Crystal record: CoCu7 (Fmmm)

This crystal was modelled from CoPd7 (I4/mmm) by replacing Pd by Ag, then replacing Ag by Cu.

Structure relaxed by r2SCAN in a DFT program. Relaxed separately: the hybrid HSE06 and PBEsol.

Computing times, on virtual CPUs of a shared AMD EPYC server
Method | k-points | One run
r2SCAN | 6×6×6 | 3.1 min on 2 CPUs
PBEsol | 6×6×6 | 93 s on 2 CPUs
r2SCAN+rVV10 | 6×6×6 | 69 s on 4 CPUs
HSE06 | 6×6×6 | 2.5 min on 16 CPUs
HSE12s | 6×6×6 | 4.4 min on 16 CPUs
PBEsol+DMFT (w2dynamics) | 10×10×10 | not given
One run is the wall time to compute the 16-atom cell from scratch, at fixed geometry with those k-points, plus any analysis of its bands, orbitals and charges, which differs between methods. DMFT's k-points and times are for primitive cells, which can have fewer atoms, and one run covers its bands and all the iterations of its loop.

To within 0.02 Å, the relaxed crystal has the higher symmetry I4/mmm. In a test of crystals so near a higher symmetry, about one in twenty had stopped over 1 meV per atom short of its minimum. r2SCAN tends to overstate a metal's moments. HSE06 tends to make a metal's bands too wide and its moments too large, so a GGA is often nearer to measurement. The density of states is a broadened average over interpolated bands, and can be 20% or more from the value at the Fermi level itself. Bulk CoCu7 was computed with one antiparallel order, which can lower its symmetry. At its relaxed geometry under PBEsol, the parallel order ends about 35 meV per magnetic atom higher, and no other order was tried. That test may not hold for r2SCAN, which finds much larger moments.

Property | r2SCAN | HSE06 | PBEsol
Formation energy (eV/atom) | 0.063 | 0.003 | 0.083
Volume per atom (Å³) | 11.49 | 12.09 | 11.21
Bulk modulus (GPa) | n/a | n/a | 173
Density of states within 0.4 eV of E_F (states/eV per atom) | 0.36 | 0.25 | 0.60
Shear modulus (GPa) | n/a | n/a | 65

It has no band gap in r2SCAN. It has none in HSE06 or HSE12s either. Dynamical mean-field theory (PBEsol+DMFT in w2dynamics; U = 7.3 eV and J = 0.88 eV on Co d) describes the paramagnet at 600 K. Such results depend on U and J. The paramagnet is a metal whose quasiparticles are damped, so its mass enhancement is rough. It has a mass enhancement of 3.6 and unscreened d moments of up to 1.2 μB.

At 0 K, r2SCAN finds no imaginary vibration at the zone centre. In r2SCAN it is unstable against its elements.

The crystal is orthorhombic (Fmmm). Its 16-atom cell in POSCAR format:
CoCu7
1.0
3.6084 3.6084 0
-3.6077 3.6077 0
1.8038 -1.8038 7.0607
Co Cu
2 14
Direct
0 0 0
0.5 0.5 0
0.5 0 0
0.5 0.7498 0.4996
0.5 0.2502 0.5004
0.25 0.3751 0.2502
0.75 0.6249 0.7498
0.75 0.3751 0.2502
0.25 0.6249 0.7498
0 0.5 0
0 0.2498 0.4996
0 0.7502 0.5004
0.75 0.8751 0.2502
0.25 0.1249 0.7498
0.25 0.8751 0.2502
0.75 0.1249 0.7498